Tetragonal TaP2SbO10 from first principles

TaP2SbO10 was modelled from TaNb2VO10 (P4mm; itself made from Ta2O5 by substitution) by replacing V by Sb, then replacing Nb by P.

PBEsol: plane-wave DFT (VASP), gave the structure
MACE-MPA-0: machine-learned potential, relaxed for itself

Computing times, on virtual CPUs of a shared server
Method | k-points | One run
PBEsol (VASP) | 6×6×4 | 4.7 min on 2 CPUs
MACE-MPA-0 | n/a | under 1 s on 1 CPU
One run is the wall time to compute the 14-atom cell from scratch, at fixed geometry with those k-points, plus any analysis of its bands, orbitals and charges, which differs between methods.

A machine-learned potential finds that this structure, once disturbed, distorts and gains at least 598 meV per atom. The formation energy's elemental references include orthorhombic P.

Property | PBEsol | MACE-MPA-0
Formation energy (eV/atom) | −1.569 | −1.653
Volume per atom (Å³) | 15.16 | 15.44

It has no band gap in PBEsol.

At 0 K, MACE-MPA-0 finds it unstable, with imaginary vibration at the zone centre (down to 544i cm⁻¹).

The crystal is tetragonal (P4mm). Its primitive cell in extended XYZ format, in Å:
14
Lattice="4.8999 0 0 0 4.8999 0 0 0 8.8407" pbc="T T T"
O 0 0 8.495
O 3.666 1.234 2.192
O 1.234 3.666 2.192
O 1.224 1.224 6.639
O 1.234 1.234 2.192
O 2.45 2.45 4.783
O 1.224 3.676 6.639
O 3.676 1.224 6.639
O 3.666 3.666 2.192
O 3.676 3.676 6.639
Sb 0 0 1.545
P 0 0 6.92
P 2.45 2.45 6.359
Ta 2.45 2.45 2.881

Ta has 5 O at 1.85 to 1.90 Å; Sb has 5 O at 1.86 to 1.89 Å; P has 5 O at 1.58 to 1.76 Å.